Crystal record: TaNb3C2 (Pmn21)

The starting structure is that of Nb2C (Pnma), with 1/4 of the Nb replaced by Ta in one ordered arrangement.

r2SCAN: meta-GGA DFT (our DFT code), gave the structure
HSE06: hybrid DFT (our DFT code), at the r2SCAN geometry
PBEsol: plane-wave DFT (our DFT code), relaxed for itself
PET-MAD-S 1.6: machine-learned potential, relaxed for itself

Computing times, on virtual CPUs of a shared AMD EPYC server
Method | k-points | One run
r2SCAN (our DFT code) | 10×3×7 | 1.8 min on 1 CPU
r2SCAN (VASP) | 10×3×7 | not given
PBEsol (our DFT code) | 10×3×7 | 65 s on 1 CPU
r2SCAN+rVV10 (our DFT code) | 10×3×7 | 66 s on 1 CPU
HSE06 (our DFT code) | 10×3×7 | 1.7 min on 6 CPUs
PET-MAD-S 1.6 | n/a | under 1 s on 1 CPU
One run is the wall time to compute the 12-atom cell from scratch, at fixed geometry with those k-points, plus any analysis of its bands, orbitals and charges, which differs between methods.

The formation energy's elemental references include diamond-cubic C. HSE06 tends to make a metal's bands too wide and its moments too large, so a GGA is often nearer to measurement. The density of states is a broadened average over interpolated bands, and can be 20% or more from the value at the Fermi level itself.

The crystal is orthorhombic, Pmn21 (No. 31), with a = 3.086 Å, b = 10.956 Å, c = 4.966 Å. Its sites are C 2a (0, 0.3735, 0.990), 2a (0, 0.8732, 0.508); Nb 2a (0, 0.5464, 0.235), 2a (0, 0.0462, 0.265), 2a (0, 0.7042, 0.749); Ta 2a (0, 0.2046, 0.754).

Formation energy (eV/atom): r2SCAN gives −0.662, PBEsol gives −0.601, PET-MAD-S 1.6 gives −0.650
Volume per atom (Å³): r2SCAN gives 13.99, PBEsol gives 13.72, PET-MAD-S 1.6 gives 14.02
Bulk modulus (GPa): PBEsol gives 250, PET-MAD-S 1.6 gives 215
Density of states within 0.4 eV of E_F (states/eV per atom): r2SCAN gives 0.31, HSE06 gives 0.20, PBEsol gives 0.40
Shear modulus (GPa): PBEsol gives 135, PET-MAD-S 1.6 gives 100
Debye temperature from elasticity (K): PBEsol gives 514, PET-MAD-S 1.6 gives 447
Highest phonon at Γ (cm⁻¹): PBEsol gives 682, PET-MAD-S 1.6 gives 623

It has no band gap in r2SCAN, and the states at the Fermi level are mainly Nb d. It has none in HSE06 either.

At 0 K, PBEsol finds no imaginary vibration at the zone centre.